Relaxed structures: Mg2AsI

In strained Mg2AsI, one Mg atom in 18 (3-fold site) was replaced by Li, Al or Au. All runs used one cell of 36 atoms, in which the atoms and the lattice normal to the strained plane relaxed.

Li substituting for Mg (3-fold site) in Mg2AsI (P3m1), under -0.75% of biaxial strain in the (0001) plane (on the ordered crystal's own axes), 1 in 18, relaxed in PBEsol:
{"group": "R3m", "cell": {"a": 13.169, "c": 22.236}, "sites": [["As", "9b", 0.1082, 0.2163, 0.1903], ["As", "9b", 0.1104, 0.5552, 0.5219], ["As", "9b", 0.1108, 0.5554, 0.1879], ["I", "3a", 0, 0, 0.0105], ["I", "3a", 0, 0, 0.3434], ["I", "3a", 0, 0, 0.6782], ["I", "18c", 0.0003, 0.3327, 0.0116], ["Li", "3a", 0, 0, 0.1992], ["Mg", "3a", 0, 0, 0.5277], ["Mg", "3a", 0, 0, 0.8612], ["Mg", "9b", 0.1094, 0.2187, 0.0796], ["Mg", "9b", 0.11, 0.555, 0.4106], ["Mg", "9b", 0.1102, 0.2203, 0.4098], ["Mg", "18c", 0.0012, 0.3362, 0.8608]]}

Al substituting for Mg (3-fold site) in Mg2AsI (P3m1), under -0.75% of biaxial strain in the (0001) plane (on the ordered crystal's own axes), 1 in 18, relaxed in PBEsol:
{"group": "R3m", "cell": {"a": 13.169, "c": 22.294}, "sites": [["Al", "3a", 0, 0, 0.192], ["As", "9b", 0.1061, 0.2122, 0.1874], ["As", "9b", 0.1106, 0.5553, 0.191], ["As", "9b", 0.111, 0.2221, 0.8557], ["I", "3a", 0, 0, 0.0103], ["I", "3a", 0, 0, 0.3412], ["I", "3a", 0, 0, 0.6784], ["I", "18c", 0.0015, 0.3334, 0.3452], ["Mg", "3a", 0, 0, 0.5292], ["Mg", "3a", 0, 0, 0.8614], ["Mg", "9b", 0.108, 0.2161, 0.413], ["Mg", "9b", 0.11, 0.555, 0.7418], ["Mg", "9b", 0.1107, 0.2213, 0.7447], ["Mg", "18c", 0.0017, 0.3338, 0.8618]]}

Au substituting for Mg (3-fold site) in Mg2AsI (P3m1), under -0.75% of biaxial strain in the (0001) plane (on the ordered crystal's own axes), 1 in 18, relaxed in PBEsol:
{"group": "R3m", "cell": {"a": 13.169, "c": 22.222}, "sites": [["As", "9b", 0.1086, 0.2171, 0.1947], ["As", "9b", 0.1111, 0.2221, 0.5228], ["As", "9b", 0.1111, 0.5555, 0.5202], ["Au", "3a", 0, 0, 0.173], ["I", "3a", 0, 0, 0.0046], ["I", "3a", 0, 0, 0.3444], ["I", "3a", 0, 0, 0.6775], ["I", "18c", 0.002, 0.3383, 0.6803], ["Mg", "3a", 0, 0, 0.5289], ["Mg", "3a", 0, 0, 0.8582], ["Mg", "9b", 0.1034, 0.2068, 0.0827], ["Mg", "9b", 0.109, 0.2179, 0.4112], ["Mg", "9b", 0.1092, 0.5546, 0.409], ["Mg", "18c", 0.0003, 0.3343, 0.5275]]}
